Relaxed structures: Pt6PbSb

A uniaxial stress strained Pt6PbSb along [110]. Positive strain is tensile. Indices refer to the conventional cell of the ordered crystal (P4/mmm). The atoms and the rest of the lattice relaxed, so that the only stress is the imposed one.

Pt6PbSb (P4/mmm), -1.5% uniaxial strain along [110], relaxed in PBE (GPAW):
{"group": "Cmmm", "cell": {"a": 5.735, "b": 5.858, "c": 8.219}, "sites": [["Pb", "2d", 0, 0, 0.5], ["Pt", "2b", 0, 0.5, 0], ["Pt", "2c", 0, 0.5, 0.5], ["Pt", "8m", 0.25, 0.25, 0.2429], ["Sb", "2a", 0, 0, 0]]}

Pt6PbSb (P4/mmm), -0.75% uniaxial strain along [110], relaxed in PBE (GPAW):
{"group": "Cmmm", "cell": {"a": 5.778, "b": 5.838, "c": 8.197}, "sites": [["Pb", "2d", 0, 0, 0.5], ["Pt", "2b", 0, 0.5, 0], ["Pt", "2c", 0, 0.5, 0.5], ["Pt", "8m", 0.25, 0.25, 0.2428], ["Sb", "2a", 0, 0, 0]]}

Pt6PbSb (P4/mmm), +0.75% uniaxial strain along [110], relaxed in PBE (GPAW):
{"group": "Cmmm", "cell": {"a": 5.808, "b": 5.866, "c": 8.139}, "sites": [["Pb", "2d", 0, 0, 0.5], ["Pt", "2b", 0, 0.5, 0], ["Pt", "2c", 0, 0.5, 0.5], ["Pt", "8m", 0.25, 0.25, 0.2427], ["Sb", "2a", 0, 0, 0]]}

Pt6PbSb (P4/mmm), +1.5% uniaxial strain along [110], relaxed in PBE (GPAW):
{"group": "Cmmm", "cell": {"a": 5.794, "b": 5.909, "c": 8.106}, "sites": [["Pb", "2d", 0, 0, 0.5], ["Pt", "2b", 0, 0.5, 0], ["Pt", "2c", 0, 0.5, 0.5], ["Pt", "8m", 0.25, 0.25, 0.2426], ["Sb", "2a", 0, 0, 0]]}

Pt6PbSb (P4/mmm), +1.5% uniaxial strain along [110], other dimensions held, relaxed in PBE (GPAW):
{"group": "Cmmm", "cell": {"a": 5.822, "b": 5.909, "c": 8.17}, "sites": [["Pb", "2d", 0, 0, 0.5], ["Pt", "2b", 0, 0.5, 0], ["Pt", "2c", 0, 0.5, 0.5], ["Pt", "8m", 0.25, 0.25, 0.2423], ["Sb", "2a", 0, 0, 0]]}
